Orthorhombic Ag5F3I2 from first principles

This crystal was derived from Li5F3Br2 (Immm; itself made from LiF by substitution) by replacing Br by I, then replacing Li by Ag.

Method
Structure relaxed by PBE+D3(BJ) in the program Quantum ESPRESSO. Relaxed separately: the machine-learned potential PET-MAD-S 1.6+D3(BJ).

Computing times, on virtual CPUs of a shared server
Method | k-points | One run
PBE+D3(BJ) (Quantum ESPRESSO) | 6×6×6 | 3.1 min on 8 CPUs
PET-MAD-S 1.6+D3(BJ) | n/a | under 1 s on 1 CPU
One run is the wall time to compute the 10-atom cell from scratch, at fixed geometry with those k-points, plus any analysis of its bands, orbitals and charges, which differs between methods.

An atom moved by 0.9 Å as the cell relaxed, so its bonds may not be those that it was built with. The cell's proportions changed by 50% as it relaxed. A machine-learned potential finds that this structure, once disturbed, distorts and gains at least 33 meV per atom. The formation energy's elemental references include the I2 molecule.

Properties
Property | Method and value
Formation energy (eV/atom) | PBE+D3(BJ) gives −0.700, PET-MAD-S 1.6+D3(BJ) gives −0.846
Volume per atom (Å³) | PBE+D3(BJ) gives 19.25, PET-MAD-S 1.6+D3(BJ) gives 19.21

It has no band gap in PBE+D3(BJ).

Stability
At 0 K, PET-MAD-S 1.6+D3(BJ) finds it unstable, with imaginary vibration at the zone centre (down to 39i cm⁻¹).

Structure
The crystal is orthorhombic (Immm). Its primitive cell in extended XYZ format, in Å:
10
Lattice="-3.98 0 0 0 5.3963 0 1.99 -2.6981 -8.9607" pbc="T T T"
Ag -1.99 2.698 -4.335
Ag 0 0 -1.539
Ag -1.99 2.698 0
Ag -1.99 2.698 -7.421
Ag 0 0 -4.626
F -1.99 0 -3.369
F -1.99 0 0
F 0 2.698 -5.591
I 0 2.698 -2.163
I -1.99 0 -6.798